PbSc2ZrO6 (P21/c)

PbSc2ZrO6 was derived from SrSc2ZrO6 (P21/c; itself made from LaLuO3 by substitution) by replacing Sr by Pb.

We optimised the atoms and lattice with plane-wave PBEsol in VASP, keeping the symmetry. We then ran the hybrid HSE06 (VASP) on the result. For comparison we relaxed it with the machine-learned potential MACE-MPA-0.

Computing times, on virtual CPUs of a shared server
Method | k-points | One run
PBEsol (VASP) | 2×4×4 | 5.5 min on 2 CPUs
HSE06 (VASP) | 1×2×2 | 4.2 min on 8 CPUs
MACE-MPA-0 | n/a | under 1 s on 1 CPU
One run is the wall time to compute the 20-atom cell from scratch, at fixed geometry with those k-points, plus any analysis of its bands, orbitals and charges, which differs between methods.

A machine-learned potential finds that this structure, once disturbed, distorts and gains at least 104 meV per atom. The HSE06 k-mesh misses a band edge, which was reached by a step of 0.26 eV along the PBEsol bands. Spin-orbit coupling is left out of the properties listed below, though the crystal holds Pb.

Property | Method and value
Band gap (eV) | PBEsol gives 1.48, HSE06 gives 2.46
Formation energy (eV/atom) | PBEsol gives −2.882, MACE-MPA-0 gives −2.937
Volume per atom (Å³) | PBEsol gives 14.62, MACE-MPA-0 gives 15.10
Bulk modulus (GPa) | MACE-MPA-0 gives 83
Harmonic-mean electron mass (m_e) | PBEsol gives 0.572

In PBEsol the gap is indirect; the valence edge is mainly O p. mBJ in the program VASP has no result, as it failed a test of convergence.

At 0 K, MACE-MPA-0 finds it unstable, with imaginary vibration at the zone centre (down to 89i cm⁻¹).

data_PbSc2ZrO6
_symmetry_space_group_name_H-M 'P21/c'
_symmetry_Int_Tables_number 14
_cell_length_a 10.382
_cell_length_b 5.156
_cell_length_c 5.509
_cell_angle_alpha 90
_cell_angle_beta 97.41
_cell_angle_gamma 90
loop_
_atom_site_label
_atom_site_fract_x
_atom_site_fract_y
_atom_site_fract_z
O1 0.8804 0.0964 0.1032
O2 0.5897 0.2041 0.2333
O3 0.3309 0.1801 0.3494
Sc1 0.2914 0.9856 0.015
Pb1 0 0 0.5
Zr1 0.5 0 0.5